Computed properties of Cr3Nb7 (C2/m)

Cr3Nb7 was modelled from Ta3Nb7 (C2/m) by replacing Ta by Cr.

We optimised the atoms and lattice with plane-wave r2SCAN in our DFT code, keeping the symmetry. For comparison we relaxed it with the hybrid HSE06 (our DFT code), PBEsol (our DFT code) and the machine-learned potential SevenNet-l3i5.

Computing times, on virtual CPUs of a shared AMD EPYC server
Method | k-points | One run
r2SCAN (our DFT code) | 7×7×6 | 2.1 min on 1 CPU
r2SCAN (GPAW) | 7×7×6 | not given
PBEsol (our DFT code) | 7×7×6 | 1.7 min on 1 CPU
r2SCAN+rVV10 (our DFT code) | 7×7×6 | 2.2 min on 2 CPUs
HISS (our DFT code) | 7×7×6 | 5.3 min on 8 CPUs
HSE06 (our DFT code) | 7×7×6 | 2.6 min on 8 CPUs
SevenNet-l3i5 | n/a | 1.2 s on 1 CPU
One run is the wall time to compute the 10-atom cell from scratch, at fixed geometry with those k-points, plus any analysis of its bands, orbitals and charges, which differs between methods.

The properties listed below are for a state with no moment on Cr. HSE06 tends to make a metal's bands too wide and its moments too large, so a GGA is often nearer to measurement. The density of states is a broadened average over interpolated bands, and can be 20% or more from the value at the Fermi level itself.

The crystal is monoclinic (C2/m). Its primitive cell in extended XYZ format, in Å:
10
Lattice="0.8386 -6.4453 -2.2893 0.8386 -6.4453 2.2893 -5.4279 -0.076 0" pbc="T T T"
Nb -2.714 -0.038 0
Nb -4.57 -2.588 0
Nb 0.819 -10.378 0
Nb -0.988 -5.103 0
Nb -2.763 -7.863 0
Nb -3.668 -5.223 0
Nb -0.083 -7.743 0
Cr 0 0 0
Cr -1.869 -2.678 0
Cr -1.881 -10.289 0

Property | r2SCAN | HSE06 | PBEsol | SevenNet-l3i5
Formation energy (eV/atom) | 0.197 | 0.426 | 0.108 | 0.208
Volume per atom (Å³) | 16.05 | 15.91 | 15.63 | 16.80
Bulk modulus (GPa) | n/a | n/a | 199 | 170
Density of states at E_F (states/eV per atom) | 1.00 | 0.74 | 1.02 | n/a
Highest phonon at Γ (cm⁻¹) | n/a | n/a | 262 | 319

It has no band gap in r2SCAN, and the states at the Fermi level are mainly Nb d and Cr d. It has none in HISS or HSE06 either.

At 0 K, PBEsol finds no imaginary vibration at the zone centre. In r2SCAN it is unstable against its elements.